Relaxed structures: Mg3Ru3Ga2B

One point defect at a time was put into Mg3Ru3Ga2B: B-on-Ru antisite; Mg-on-Ru antisite. The perfect cell has 27 atoms. Its lattice was held, and the atoms relaxed.

Mg3Ru3Ga2B (P-62m), relaxed in r2SCAN:
{"group": "P-62m", "cell": {"a": 6.801, "c": 3.115}, "sites": [["B", "1a", 0, 0, 0], ["Ga", "2d", "1/3", "2/3", 0.5], ["Mg", "3f", 0, 0.3711, 0], ["Ru", "3g", 0, 0.7509, 0.5]]}

Mg3Ru3Ga2B (started in P-62m), relaxed in PBEsol:
{"group": "P31m", "cell": {"a": 6.801, "c": 3.083}, "sites": [["B", "1a", 0, 0, 0.0001], ["Ga", "2b", "1/3", "2/3", 0.4998], ["Mg", "3c", 0, 0.3721, 0], ["Ru", "3c", 0, 0.7521, 0.5001]]}

Mg3Ru3Ga2B (started in P-62m), relaxed in r2SCAN+SOC:
{"group": "P31m", "cell": {"a": 6.805, "c": 3.111}, "sites": [["B", "1a", 0, 0, 0.0003], ["Ga", "2b", "1/3", "2/3", 0.4996], ["Mg", "3c", 0, 0.3711, 0.9999], ["Ru", "3c", 0, 0.7512, 0.5003]]}

A neutral B-on-Ru antisite in Mg3Ru3Ga2B (P-62m), 27-atom cell, relaxed in r2SCAN:
27
Lattice="-3.4007 -5.8902 -3.115 -3.4007 5.8902 -3.115 6.8014 0 -3.115" pbc="T T T"
Ru 0.828 -1.489 -7.763
B -0.564 0 -7.819
Ru 0.828 1.489 -7.763
Mg -1.435 -1.926 -6.38
Mg -1.435 1.926 -6.38
Mg 2.118 -3.778 -6.197
Mg -4.224 0 -6.231
Mg 2.56 0 -6.199
Mg 2.118 3.778 -6.197
B 0.086 0 -6.109
Ga -0.254 -3.713 -4.826
Ga -0.254 3.713 -4.826
Ru 0.788 -1.483 -4.681
Ru 5.072 0 -4.666
Ru 0.788 1.483 -4.681
Ga -3.389 -1.973 -4.628
Ga 3.338 -2.004 -4.598
Ru -1.713 0 -4.554
Ga -3.389 1.973 -4.628
Ga 3.338 2.004 -4.598
B -0.015 0 -3.11
Mg 2.481 0 -3.135
Mg -1.31 -2.194 -3.025
Mg -1.31 2.194 -3.025
Ru 0.823 -1.442 -1.561
Ru 0.823 1.442 -1.561
B 0.103 0 -0.128

A neutral B-on-Ru antisite in Mg3Ru3Ga2B (P-62m), 27-atom cell, relaxed in PBEsol:
27
Lattice="-3.4006 -5.89 -3.0831 -3.4006 5.89 -3.0831 6.8012 0 -3.0831" pbc="T T T"
Ru 0.826 -1.481 -7.686
B -0.6 0 -7.743
Ru 0.826 1.481 -7.686
Mg -1.437 -1.926 -6.315
Mg -1.437 1.926 -6.315
Mg -4.21 0 -6.173
Mg 2.112 -3.781 -6.131
B 0.088 0 -6.053
Mg 2.561 0 -6.135
Mg 2.112 3.781 -6.131
Ga -0.25 -3.713 -4.779
Ga -0.25 3.713 -4.779
Ga -3.393 -1.976 -4.576
Ga 3.336 -2.009 -4.556
Ru 0.786 -1.478 -4.63
Ru 5.083 0 -4.617
Ru 0.786 1.478 -4.63
Ga -3.393 1.976 -4.576
Ga 3.336 2.009 -4.556
Ru -1.705 0 -4.503
B -0.007 0 -3.076
Mg 2.496 0 -3.101
Mg -1.312 -2.2 -2.995
Mg -1.312 2.2 -2.995
Ru 0.822 -1.442 -1.545
Ru 0.822 1.442 -1.545
B 0.116 0 -0.119

A neutral B-on-Ru antisite in Mg3Ru3Ga2B (P-62m), 27-atom cell, relaxed in r2SCAN+SOC:
27
Lattice="-3.4026 -5.8935 -3.1109 -3.4026 5.8935 -3.1109 6.8052 0 -3.1109" pbc="T T T"
Ru 0.828 -1.489 -7.753
B -0.566 0 -7.81
Ru 0.828 1.489 -7.753
Mg -1.436 -1.928 -6.371
Mg -1.436 1.928 -6.371
Mg 2.119 -3.78 -6.189
Mg -4.227 0 -6.223
Mg 2.561 0 -6.191
Mg 2.119 3.78 -6.189
B 0.087 0 -6.102
Ga -0.253 -3.716 -4.82
Ga -0.253 3.716 -4.82
Ru 0.787 -1.485 -4.676
Ru 5.077 0 -4.659
Ru 0.787 1.485 -4.676
Ga -3.391 -1.974 -4.622
Ga 3.34 -2.006 -4.592
Ga -3.391 1.974 -4.622
Ga 3.34 2.006 -4.592
Ru -1.712 0 -4.547
B -0.014 0 -3.106
Mg 2.481 0 -3.132
Mg -1.311 -2.197 -3.021
Mg -1.311 2.197 -3.021
Ru 0.823 -1.443 -1.559
Ru 0.823 1.443 -1.559
B 0.106 0 -0.127

A neutral Mg-on-Ru antisite in Mg3Ru3Ga2B (P-62m), 27-atom cell, relaxed in r2SCAN:
27
Lattice="-3.4007 -5.8902 -3.115 -3.4007 5.8902 -3.115 6.8014 0 -3.115" pbc="T T T"
Ru 0.81 -1.443 -7.775
Mg -1.632 0 -7.823
Ru 0.81 1.443 -7.775
Mg 2.146 -3.576 -6.254
Mg 2.146 3.576 -6.254
Mg -1.266 -2.242 -6.223
Mg -4.31 0 -6.223
Mg 2.602 0 -6.236
Mg -1.266 2.242 -6.223
B 0.164 0 -6.139
Ru -1.699 0 -4.761
Ga -3.408 -1.972 -4.75
Ru 0.838 -1.461 -4.672
Ru 0.838 1.461 -4.672
Ga -3.408 1.972 -4.75
Ga -0.089 -3.832 -4.624
Ga 3.417 -1.95 -4.619
Ru 5.135 0 -4.563
Ga 3.417 1.95 -4.619
Ga -0.089 3.832 -4.624
Mg -1.324 -2.112 -3.097
B 0.004 0 -3.134
Mg 2.484 0 -3.113
Mg -1.324 2.112 -3.097
Ru 0.838 -1.461 -1.573
Ru 0.838 1.461 -1.573
B 0.131 0 -0.105

A neutral Mg-on-Ru antisite in Mg3Ru3Ga2B (P-62m), 27-atom cell, relaxed in PBEsol:
27
Lattice="-3.4006 -5.89 -3.0831 -3.4006 5.89 -3.0831 6.8012 0 -3.0831" pbc="T T T"
Ru 0.811 -1.441 -7.697
Mg -1.634 0 -7.745
Ru 0.811 1.441 -7.697
Mg 2.144 -3.575 -6.187
Mg -1.27 -2.24 -6.163
Mg -4.304 0 -6.161
Mg 2.605 0 -6.171
Mg -1.27 2.24 -6.163
Mg 2.144 3.575 -6.187
B 0.164 0 -6.079
Ga -3.406 -1.972 -4.7
Ru -1.689 0 -4.71
Ga -3.406 1.972 -4.7
Ga -0.091 -3.831 -4.581
Ga 3.417 -1.949 -4.569
Ru 0.836 -1.458 -4.624
Ru 0.836 1.458 -4.624
Ga 3.417 1.949 -4.569
Ga -0.091 3.831 -4.581
Ru 5.141 0 -4.517
Mg -1.326 -2.118 -3.065
B 0 0 -3.1
Mg 2.484 0 -3.081
Mg -1.326 2.118 -3.065
Ru 0.834 -1.46 -1.557
Ru 0.834 1.46 -1.557
B 0.137 0 -0.097

A neutral Mg-on-Ru antisite in Mg3Ru3Ga2B (P-62m), 27-atom cell, relaxed in r2SCAN+SOC:
27
Lattice="-3.4026 -5.8935 -3.1109 -3.4026 5.8935 -3.1109 6.8052 0 -3.1109" pbc="T T T"
Ru 0.81 -1.444 -7.765
Mg -1.633 0 -7.812
Ru 0.81 1.444 -7.765
Mg 2.147 -3.577 -6.246
Mg -1.267 -2.245 -6.215
Mg -4.314 0 -6.214
Mg 2.603 0 -6.229
Mg -1.267 2.245 -6.215
Mg 2.147 3.577 -6.246
B 0.167 0 -6.133
Ru -1.699 0 -4.758
Ga -3.41 -1.974 -4.744
Ru 0.838 -1.462 -4.667
Ru 0.838 1.462 -4.667
Ga -3.41 1.974 -4.744
Ga -0.09 -3.834 -4.616
Ga 3.42 -1.951 -4.613
Ru 5.136 0 -4.556
Ga 3.42 1.951 -4.613
Ga -0.09 3.834 -4.616
Mg -1.325 -2.112 -3.094
B 0.007 0 -3.129
Mg 2.483 0 -3.109
Mg -1.325 2.112 -3.094
Ru 0.838 -1.462 -1.571
Ru 0.838 1.462 -1.571
B 0.132 0 -0.104
